Relaxed structures: Hf3Zr3PdSb2

Biaxial strain was applied to Hf3Zr3PdSb2 in the (0001) plane. Positive strain is tensile. Indices refer to the conventional cell of the ordered crystal (P-62m). The atoms and the rest of the lattice relaxed, so that the only stress is the imposed one.

Hf3Zr3PdSb2 (P-62m), relaxed in PBEsol (VASP):
{"group": "P-62m", "cell": {"a": 7.734, "c": 3.638}, "sites": [["Hf", "3f", 0, 0.7506, 0], ["Pd", "1b", 0, 0, 0.5], ["Sb", "2c", "1/3", "2/3", 0], ["Zr", "3g", 0, 0.4051, 0.5]]}

Hf3Zr3PdSb2 (P-62m), relaxed in OFR2 (VASP):
{"group": "P-62m", "cell": {"a": 7.741, "c": 3.657}, "sites": [["Hf", "3f", 0, 0.7513, 0], ["Pd", "1b", 0, 0, 0.5], ["Sb", "2c", "1/3", "2/3", 0], ["Zr", "3g", 0, 0.4053, 0.5]]}

Hf3Zr3PdSb2 (P-62m), +1.5% biaxial strain in the (0001) plane, relaxed in r2SCAN (VASP):
{"group": "P-62m", "cell": {"a": 7.902, "c": 3.638}, "sites": [["Hf", "3f", 0, 0.7511, 0], ["Pd", "1b", 0, 0, 0.5], ["Sb", "2c", "1/3", "2/3", 0], ["Zr", "3g", 0, 0.405, 0.5]]}

Hf3Zr3PdSb2 (P-62m), +1.5% biaxial strain in the (0001) plane, relaxed in PBEsol (VASP):
{"group": "P-62m", "cell": {"a": 7.85, "c": 3.588}, "sites": [["Hf", "3f", 0, 0.7495, 0], ["Pd", "1b", 0, 0, 0.5], ["Sb", "2c", "1/3", "2/3", 0], ["Zr", "3g", 0, 0.4043, 0.5]]}

Hf3Zr3PdSb2 (P-62m), +1.5% biaxial strain in the (0001) plane, relaxed in OFR2 (VASP):
{"group": "P-62m", "cell": {"a": 7.857, "c": 3.606}, "sites": [["Hf", "3f", 0, 0.7503, 0], ["Pd", "1b", 0, 0, 0.5], ["Sb", "2c", "1/3", "2/3", 0], ["Zr", "3g", 0, 0.4046, 0.5]]}

Hf3Zr3PdSb2 (P-62m), +3% biaxial strain in the (0001) plane, relaxed in r2SCAN (VASP):
{"group": "P-62m", "cell": {"a": 8.019, "c": 3.593}, "sites": [["Hf", "3f", 0, 0.7503, 0], ["Pd", "1b", 0, 0, 0.5], ["Sb", "2c", "1/3", "2/3", 0], ["Zr", "3g", 0, 0.4047, 0.5]]}

Hf3Zr3PdSb2 (P-62m), +3% biaxial strain in the (0001) plane, relaxed in PBEsol (VASP):
{"group": "P-62m", "cell": {"a": 7.966, "c": 3.543}, "sites": [["Hf", "3f", 0, 0.7486, 0], ["Pd", "1b", 0, 0, 0.5], ["Sb", "2c", "1/3", "2/3", 0], ["Zr", "3g", 0, 0.4039, 0.5]]}

Hf3Zr3PdSb2 (P-62m), +3% biaxial strain in the (0001) plane, relaxed in OFR2 (VASP):
{"group": "P-62m", "cell": {"a": 7.973, "c": 3.561}, "sites": [["Hf", "3f", 0, 0.7494, 0], ["Pd", "1b", 0, 0, 0.5], ["Sb", "2c", "1/3", "2/3", 0], ["Zr", "3g", 0, 0.4042, 0.5]]}

Hf3Zr3PdSb2 (P-62m), +4.5% biaxial strain in the (0001) plane, relaxed in r2SCAN (VASP):
{"group": "P-62m", "cell": {"a": 8.136, "c": 3.552}, "sites": [["Hf", "3f", 0, 0.7495, 0], ["Pd", "1b", 0, 0, 0.5], ["Sb", "2c", "1/3", "2/3", 0], ["Zr", "3g", 0, 0.4048, 0.5]]}

Hf3Zr3PdSb2 (P-62m), +4.5% biaxial strain in the (0001) plane, relaxed in PBEsol (VASP):
{"group": "P-62m", "cell": {"a": 8.082, "c": 3.497}, "sites": [["Hf", "3f", 0, 0.7478, 0], ["Pd", "1b", 0, 0, 0.5], ["Sb", "2c", "1/3", "2/3", 0], ["Zr", "3g", 0, 0.4036, 0.5]]}

Hf3Zr3PdSb2 (P-62m), +4.5% biaxial strain in the (0001) plane, relaxed in OFR2 (VASP):
{"group": "P-62m", "cell": {"a": 8.09, "c": 3.518}, "sites": [["Hf", "3f", 0, 0.7486, 0], ["Pd", "1b", 0, 0, 0.5], ["Sb", "2c", "1/3", "2/3", 0], ["Zr", "3g", 0, 0.4042, 0.5]]}

Hf3Zr3PdSb2 (P-62m), +4.5% biaxial strain in the (0001) plane, other dimensions held, relaxed in r2SCAN (VASP):
{"group": "P-62m", "cell": {"a": 8.136, "c": 3.687}, "sites": [["Hf", "3f", 0, 0.7538, 0], ["Pd", "1b", 0, 0, 0.5], ["Sb", "2c", "1/3", "2/3", 0], ["Zr", "3g", 0, 0.4049, 0.5]]}

Hf3Zr3PdSb2 (P-62m), +4.5% biaxial strain in the (0001) plane, other dimensions held, relaxed in PBEsol (VASP):
{"group": "P-62m", "cell": {"a": 8.082, "c": 3.638}, "sites": [["Hf", "3f", 0, 0.7522, 0], ["Pd", "1b", 0, 0, 0.5], ["Sb", "2c", "1/3", "2/3", 0], ["Zr", "3g", 0, 0.4041, 0.5]]}

Hf3Zr3PdSb2 (P-62m), +4.5% biaxial strain in the (0001) plane, other dimensions held, relaxed in OFR2 (VASP):
{"group": "P-62m", "cell": {"a": 8.09, "c": 3.657}, "sites": [["Hf", "3f", 0, 0.753, 0], ["Pd", "1b", 0, 0, 0.5], ["Sb", "2c", "1/3", "2/3", 0], ["Zr", "3g", 0, 0.4045, 0.5]]}
